Relaxed structures: MgInAlSe4

In MgInAlSe4, one Al atom in 8 was replaced by Si or Ge. All runs used one cell of 56 atoms, in which the atoms and the lattice relaxed.

MgInAlSe4 (I-4), relaxed in r2SCAN+D3(BJ)-ATM:
{"group": "I-4", "cell": {"a": 5.885, "c": 10.904}, "sites": [["Al", "2c", 0, 0.5, 0.25], ["In", "2b", 0, 0, 0.5], ["Mg", "2a", 0, 0, 0], ["Se", "8g", 0.2475, 0.2493, 0.1404]]}

Si substituting for Al in MgInAlSe4 (I-4), 1 in 8, relaxed in r2SCAN:
{"group": "I-4", "cell": {"a": 11.967, "c": 21.674}, "sites": [["Al", "2b", 0, 0, 0.5], ["Al", "4f", 0, 0.5, 0.0001], ["Al", "8g", 0.2489, 0.2502, 0.7506], ["In", "8g", 0.0003, 0.2495, 0.6249], ["In", "8g", 0.0045, 0.2521, 0.1261], ["Mg", "8g", 0.0003, 0.7512, 0.3755], ["Mg", "8g", 0.0041, 0.7484, 0.8756], ["Se", "8g", 0.1159, 0.1179, 0.9466], ["Se", "8g", 0.1216, 0.6253, 0.4459], ["Se", "8g", 0.1217, 0.1234, 0.4449], ["Se", "8g", 0.123, 0.6236, 0.9459], ["Se", "8g", 0.125, 0.8706, 0.8043], ["Se", "8g", 0.1254, 0.3702, 0.8069], ["Se", "8g", 0.1265, 0.8713, 0.3052], ["Se", "8g", 0.1268, 0.3702, 0.3062], ["Si", "2a", 0, 0, 0]]}

Si substituting for Al in MgInAlSe4 (I-4), 1 in 8, relaxed in PBEsol:
{"group": "I-4", "cell": {"a": 11.857, "c": 21.45}, "sites": [["Al", "2b", 0, 0, 0.5], ["Al", "4f", 0, 0.5, 0], ["Al", "8g", 0.249, 0.2502, 0.7507], ["In", "8g", 0.0004, 0.2494, 0.625], ["In", "8g", 0.0047, 0.252, 0.1261], ["Mg", "8g", 0.0005, 0.7511, 0.3758], ["Mg", "8g", 0.0042, 0.7483, 0.8756], ["Se", "8g", 0.119, 0.1201, 0.948], ["Se", "8g", 0.1221, 0.8739, 0.8026], ["Se", "8g", 0.1225, 0.3736, 0.8052], ["Se", "8g", 0.1235, 0.8743, 0.3035], ["Se", "8g", 0.1238, 0.3734, 0.3047], ["Se", "8g", 0.1252, 0.1261, 0.4467], ["Se", "8g", 0.1252, 0.6279, 0.4478], ["Se", "8g", 0.1264, 0.3736, 0.5523], ["Si", "2a", 0, 0, 0]]}

Si substituting for Al in MgInAlSe4 (I-4), 1 in 8, relaxed in r2SCAN+D3(BJ)-ATM:
{"group": "I-4", "cell": {"a": 11.877, "c": 21.587}, "sites": [["Al", "2b", 0, 0, 0.5], ["Al", "4f", 0, 0.5, 0.0001], ["Al", "8g", 0.249, 0.2504, 0.7506], ["In", "8g", 0.0004, 0.2495, 0.625], ["In", "8g", 0.0044, 0.2521, 0.1262], ["Mg", "8g", 0.0005, 0.7511, 0.3757], ["Mg", "8g", 0.004, 0.7485, 0.8756], ["Se", "8g", 0.1169, 0.119, 0.947], ["Se", "8g", 0.1228, 0.1246, 0.4454], ["Se", "8g", 0.1229, 0.6264, 0.4464], ["Se", "8g", 0.1235, 0.8717, 0.8038], ["Se", "8g", 0.124, 0.3712, 0.8064], ["Se", "8g", 0.124, 0.625, 0.9465], ["Se", "8g", 0.1252, 0.872, 0.3047], ["Se", "8g", 0.1253, 0.3711, 0.3057], ["Si", "2a", 0, 0, 0]]}

Ge substituting for Al in MgInAlSe4 (I-4), 1 in 8, spin-polarized, relaxed in r2SCAN:
{"group": "I-4", "cell": {"a": 11.852, "c": 21.994}, "sites": [["Al", "2b", 0, 0, 0.5], ["Al", "4f", 0, 0.5, 0.5001], ["Al", "8g", 0.2487, 0.2491, 0.2494], ["Ge", "2a", 0, 0, 0], ["In", "8g", 0, 0.2499, 0.6252], ["In", "8g", 0.0019, 0.7475, 0.1263], ["Mg", "8g", 0.0002, 0.7503, 0.3751], ["Mg", "8g", 0.0012, 0.2515, 0.8738], ["Se", "8g", 0.122, 0.6238, 0.9441], ["Se", "8g", 0.1226, 0.6232, 0.4442], ["Se", "8g", 0.1228, 0.1238, 0.4446], ["Se", "8g", 0.1234, 0.3715, 0.3039], ["Se", "8g", 0.1255, 0.8741, 0.806], ["Se", "8g", 0.1259, 0.6271, 0.6959], ["Se", "8g", 0.1265, 0.872, 0.3053], ["Se", "8g", 0.1308, 0.1317, 0.9428]]}

Ge substituting for Al in MgInAlSe4 (I-4), 1 in 8, spin-polarized, relaxed in PBEsol:
{"group": "I-4", "cell": {"a": 11.732, "c": 21.805}, "sites": [["Al", "2b", 0, 0, 0.5], ["Al", "4f", 0, 0.5, 0.5002], ["Al", "8g", 0.2486, 0.2492, 0.2493], ["Ge", "2a", 0, 0, 0], ["In", "8g", 0, 0.7502, 0.6253], ["In", "8g", 0.0021, 0.7474, 0.1263], ["Mg", "8g", 0.0001, 0.7502, 0.3752], ["Mg", "8g", 0.0013, 0.2517, 0.8737], ["Se", "8g", 0.1203, 0.3748, 0.3023], ["Se", "8g", 0.1225, 0.8775, 0.8045], ["Se", "8g", 0.1227, 0.6242, 0.6976], ["Se", "8g", 0.1234, 0.8752, 0.3037], ["Se", "8g", 0.1253, 0.6269, 0.9456], ["Se", "8g", 0.126, 0.3739, 0.0541], ["Se", "8g", 0.1264, 0.1269, 0.4463], ["Se", "8g", 0.1332, 0.1337, 0.9446]]}

Ge substituting for Al in MgInAlSe4 (I-4), 1 in 8, spin-polarized, relaxed in r2SCAN+D3(BJ)-ATM:
{"group": "I-4", "cell": {"a": 11.763, "c": 21.912}, "sites": [["Al", "2b", 0, 0, 0.5], ["Al", "4f", 0, 0.5, 0.5001], ["Al", "8g", 0.2486, 0.2492, 0.2493], ["Ge", "2a", 0, 0, 0], ["In", "8g", 0.0001, 0.7502, 0.6252], ["In", "8g", 0.0021, 0.7476, 0.1262], ["Mg", "8g", 0.0001, 0.7503, 0.3751], ["Mg", "8g", 0.0013, 0.2515, 0.8738], ["Se", "8g", 0.1221, 0.3725, 0.3034], ["Se", "8g", 0.123, 0.6251, 0.9445], ["Se", "8g", 0.1236, 0.6244, 0.4447], ["Se", "8g", 0.1238, 0.1252, 0.4451], ["Se", "8g", 0.1242, 0.8751, 0.8056], ["Se", "8g", 0.125, 0.6259, 0.6964], ["Se", "8g", 0.1252, 0.873, 0.3049], ["Se", "8g", 0.1319, 0.1332, 0.9434]]}
